Computed properties of Ru6Al4CuNi (P3m1)

This crystal was built from Ru3Co2Ni (P3m1; itself made from Co by substitution) by making a 1 + 1 superlattice of Ni and Cu (0001) planes, then replacing Co by Al.

Method
r2SCAN: meta-GGA DFT, gave the structure
HSE06: hybrid DFT, at the r2SCAN geometry
PET-OMat-S: machine-learned potential, relaxed for itself
HISS: hybrid DFT, at the r2SCAN geometry

Computing times, on virtual CPUs of a shared AMD EPYC server
Method | k-points | One run
r2SCAN | 15×15×2 | 1.9 min on 1 CPU
r2SCAN+rVV10 | 15×15×2 | 2.4 min on 2 CPUs
HSE06 | 14×14×2 | 60 s on 12 CPUs
HISS | 14×14×2 | 67 s on 12 CPUs
PET-OMat-S | n/a | under 1 s on 1 CPU
One run is the wall time to compute the 12-atom cell from scratch, at fixed geometry with those k-points, plus any analysis of its bands, orbitals and charges, which differs between methods.

The properties listed below are for a state with no moment on Ni. HSE06 tends to make a metal's bands too wide and its moments too large, so a GGA is often nearer to measurement. HISS tends to make a metal's bands too wide and its moments too large, so a GGA is often nearer to measurement. HISS is a doubly range-separated hybrid on PBE, with exact exchange only at middle range. The density of states is a broadened average over interpolated bands, and can be 20% or more from the value at the Fermi level itself.

Structure
The crystal is trigonal (P3m1). Its primitive cell in fractional coordinates:
a, b, c = 2.732, 2.732, 25.14 Å; α, β, γ = 90°, 90°, 120°
Al 0 0 0.12
Al 0 0 0.6245
Al 0.3333 0.6667 0.2122
Al 0.3333 0.6667 0.7171
Cu 0 0 0.2914
Ni 0 0 0.7907
Ru 0.3333 0.6667 0.0385
Ru 0.3333 0.6667 0.5425
Ru 0.3333 0.6667 0.3773
Ru 0.3333 0.6667 0.8722
Ru 0 0 0.4589
Ru 0 0 0.9545

Properties
Property | Method and value
Formation energy (eV/atom) | r2SCAN gives −0.060, PET-OMat-S gives −0.046
Volume per atom (Å³) | r2SCAN gives 13.54, PET-OMat-S gives 13.89
Bulk modulus (GPa) | PET-OMat-S gives 186
Density of states within 0.4 eV of E_F (states/eV per atom) | r2SCAN gives 0.69, HSE06 gives 0.52, HISS gives 0.49

It has no band gap in r2SCAN, and the states at the Fermi level are mainly Ru d. It has none in HSE06 or HISS either.

Stability
At 0 K, PET-OMat-S finds no imaginary vibration in a supercell of 48 atoms.